Relaxed structures: BaNi2As2

A uniaxial stress strained BaNi2As2 along [001]. Positive strain is tensile. The atoms and the rest of the lattice relaxed, so that the only stress is the imposed one.

BaNi2As2 (I4/mmm), relaxed in PBE (VASP):
{"group": "I4/mmm", "cell": {"a": 4.158, "c": 11.856}, "sites": [["As", "4e", 0, 0, 0.3454], ["Ba", "2a", 0, 0, 0], ["Ni", "4d", 0, 0.5, 0.25]]}

BaNi2As2 (I4/mmm), -2% uniaxial strain along [001], relaxed in PBE (VASP):
{"group": "I4/mmm", "cell": {"a": 4.186, "c": 11.618}, "sites": [["As", "4e", 0, 0, 0.3456], ["Ba", "2a", 0, 0, 0], ["Ni", "4d", 0, 0.5, 0.25]]}

BaNi2As2 (I4/mmm), -1% uniaxial strain along [001], relaxed in PBE (VASP):
{"group": "I4/mmm", "cell": {"a": 4.172, "c": 11.737}, "sites": [["As", "4e", 0, 0, 0.3455], ["Ba", "2a", 0, 0, 0], ["Ni", "4d", 0, 0.5, 0.25]]}

BaNi2As2 (I4/mmm), +1% uniaxial strain along [001], relaxed in PBE (VASP):
{"group": "I4/mmm", "cell": {"a": 4.144, "c": 11.974}, "sites": [["As", "4e", 0, 0, 0.3455], ["Ba", "2a", 0, 0, 0], ["Ni", "4d", 0, 0.5, 0.25]]}

BaNi2As2 (I4/mmm), +2% uniaxial strain along [001], relaxed in PBE (VASP):
{"group": "I4/mmm", "cell": {"a": 4.128, "c": 12.093}, "sites": [["As", "4e", 0, 0, 0.3456], ["Ba", "2a", 0, 0, 0], ["Ni", "4d", 0, 0.5, 0.25]]}

BaNi2As2 (I4/mmm), +2% uniaxial strain along [001], other dimensions held, relaxed in PBE (VASP):
{"group": "I4/mmm", "cell": {"a": 4.158, "c": 12.093}, "sites": [["As", "4e", 0, 0, 0.3444], ["Ba", "2a", 0, 0, 0], ["Ni", "4d", 0, 0.5, 0.25]]}
